Relaxed structures: Sn4GeTe5

In Sn4GeTe5, every Sn atom was replaced by Mn, Cu, Pt or Pb. Each began in the structure of Sn4GeTe5, and the atoms and the lattice relaxed within its symmetry.

Sn4GeTe5 (R-3m), relaxed in r2SCAN:
{"group": "R-3m", "cell": {"a": 4.444, "c": 54.593}, "sites": [["Ge", "3a", 0, 0, 0], ["Sn", "6c", 0, 0, 0.2009], ["Sn", "6c", 0, 0, 0.3974], ["Te", "3b", 0, 0, 0.5], ["Te", "6c", 0, 0, 0.0983], ["Te", "6c", 0, 0, 0.3034]]}

Sn4GeTe5 (R-3m), relaxed in r2SCAN0:
{"group": "R-3m", "cell": {"a": 4.43, "c": 54.446}, "sites": [["Ge", "3a", 0, 0, 0], ["Sn", "6c", 0, 0, 0.2008], ["Sn", "6c", 0, 0, 0.3975], ["Te", "3b", 0, 0, 0.5], ["Te", "6c", 0, 0, 0.0984], ["Te", "6c", 0, 0, 0.3034]]}

Mn4GeTe5 (R-3m), spin-polarized, not the ground state, relaxed in PBEsol:
{"group": "R-3m", "cell": {"a": 4.006, "c": 49.416}, "sites": [["Ge", "3a", 0, 0, 0], ["Mn", "6c", 0, 0, 0.1992], ["Mn", "6c", 0, 0, 0.4025], ["Te", "3b", 0, 0, 0.5], ["Te", "6c", 0, 0, 0.1016], ["Te", "6c", 0, 0, 0.2969]]}

Cu4GeTe5 (R-3m), unstable to distortion according to a learned potential, relaxed in PBEsol:
{"group": "R-3m", "cell": {"a": 3.906, "c": 46.797}, "sites": [["Cu", "6c", 0, 0, 0.199], ["Cu", "6c", 0, 0, 0.4027], ["Ge", "3a", 0, 0, 0], ["Te", "3b", 0, 0, 0.5], ["Te", "6c", 0, 0, 0.1027], ["Te", "6c", 0, 0, 0.2952]]}

Pt4GeTe5 (R-3m), relaxed in PBEsol:
{"group": "R-3m", "cell": {"a": 3.946, "c": 47.9}, "sites": [["Ge", "3a", 0, 0, 0], ["Pt", "6c", 0, 0, 0.1986], ["Pt", "6c", 0, 0, 0.4017], ["Te", "3b", 0, 0, 0.5], ["Te", "6c", 0, 0, 0.1014], ["Te", "6c", 0, 0, 0.2958]]}

Pb4GeTe5 (R-3m), relaxed in r2SCAN:
{"group": "R-3m", "cell": {"a": 4.531, "c": 55.951}, "sites": [["Ge", "3a", 0, 0, 0], ["Pb", "6c", 0, 0, 0.2011], ["Pb", "6c", 0, 0, 0.3966], ["Te", "3b", 0, 0, 0.5], ["Te", "6c", 0, 0, 0.0978], ["Te", "6c", 0, 0, 0.3048]]}

Pb4GeTe5 (R-3m), relaxed in PBEsol:
{"group": "R-3m", "cell": {"a": 4.467, "c": 55.198}, "sites": [["Ge", "3a", 0, 0, 0], ["Pb", "6c", 0, 0, 0.2012], ["Pb", "6c", 0, 0, 0.3965], ["Te", "3b", 0, 0, 0.5], ["Te", "6c", 0, 0, 0.0977], ["Te", "6c", 0, 0, 0.3051]]}

Pb4GeTe5 (R-3m), relaxed in r2SCAN0:
{"group": "R-3m", "cell": {"a": 4.515, "c": 55.682}, "sites": [["Ge", "3a", 0, 0, 0], ["Pb", "6c", 0, 0, 0.2011], ["Pb", "6c", 0, 0, 0.3967], ["Te", "3b", 0, 0, 0.5], ["Te", "6c", 0, 0, 0.0978], ["Te", "6c", 0, 0, 0.3048]]}

Cu4GeTe5 (R-3m), held on the lattice of Sn4GeTe5, relaxed in r2SCAN:
{"group": "R-3m", "cell": {"a": 4.445, "c": 54.582}, "sites": [["Cu", "6c", 0, 0, 0.166], ["Cu", "6c", 0, 0, 0.3981], ["Ge", "3a", 0, 0, 0], ["Te", "3b", 0, 0, 0.5], ["Te", "6c", 0, 0, 0.0773], ["Te", "6c", 0, 0, 0.3053]]}

Cu4GeTe5 (R-3m), held on the lattice of Sn4GeTe5, relaxed in PBEsol:
{"group": "R-3m", "cell": {"a": 4.387, "c": 53.925}, "sites": [["Cu", "6c", 0, 0, 0.166], ["Cu", "6c", 0, 0, 0.3937], ["Ge", "3a", 0, 0, 0], ["Te", "3b", 0, 0, 0.5], ["Te", "6c", 0, 0, 0.0753], ["Te", "6c", 0, 0, 0.3046]]}
